Computed properties of Tl2PbSnTe4 (C2/m)

The starting structure is that of TlBiTe2 (R-3m), with Bi replaced by equal parts of Pb and Sn in one ordered arrangement.

The geometry is from PBEsol (GPAW, 550 eV cutoff) under symmetry constraints. Values from the machine-learned potential PET-OMAD-S follow a separate relaxation.

Computing times, on virtual CPUs of a shared server
Method | k-points | One run
PBEsol (GPAW) | 9×9×5 | 5.3 min on 8 CPUs
PET-OMAD-S | n/a | under 1 s on 1 CPU
One run is the wall time to compute the 8-atom cell from scratch, at fixed geometry with those k-points, plus any analysis of its bands, orbitals and charges, which differs between methods.

The density of states is a broadened average over interpolated bands, and can be 20% or more from the value at the Fermi level itself.

The crystal is monoclinic (C2/m). Its primitive cell in POSCAR format:
Tl2PbSnTe4
1.0
7.4501 -2.2345 -0.0508
7.4501 2.2345 -0.0508
-1.23 0 7.6122
Sn Te Tl Pb
1 4 2 1
Direct
0 0 0
0.1225 0.1225 0.3599
0.3826 0.3826 0.1149
0.6174 0.6174 0.8851
0.8775 0.8775 0.6401
0.7562 0.7562 0.2548
0.2438 0.2438 0.7452
0.5 0.5 0.5

Method | Formation energy (eV/atom) | Volume per atom (Å³) | Bulk modulus (GPa) | Density of states at E_F (states/eV per atom)
PBEsol | −0.237 | 31.65 | n/a | 0.60
PET-OMAD-S | −0.261 | 31.93 | 37 | n/a

It has no band gap in PBEsol.

At 0 K, PET-OMAD-S finds no imaginary vibration in a supercell of 64 atoms.